Relaxed structures: WSe2

One point defect at a time was put into strained WSe2: Se vacancy; W vacancy; H interstitial. The perfect cell has 24 atoms. Its lattice was held, and the atoms relaxed.

A neutral H interstitial in WSe2 (P63/mmc), under +0.8% of biaxial strain in the (0001) plane, 24-atom cell, spin-polarized, relaxed in PBE+D3(BJ) (GPAW):
{"group": "P-6m2", "cell": {"a": 6.614, "c": 12.73}, "sites": [["H", "1d", "1/3", "2/3", 0.5], ["Se", "2g", 0, 0, 0.1318], ["Se", "2i", "2/3", "1/3", 0.3616], ["Se", "6n", 0.0001, 0.5, 0.1315], ["Se", "6n", 0.1658, 0.3315, 0.3678], ["W", "1b", 0, 0, 0.5], ["W", "1e", "2/3", "1/3", 0], ["W", "3j", 0.1665, 0.3329, 0], ["W", "3k", 0.5074, 0.0147, 0.5]]}
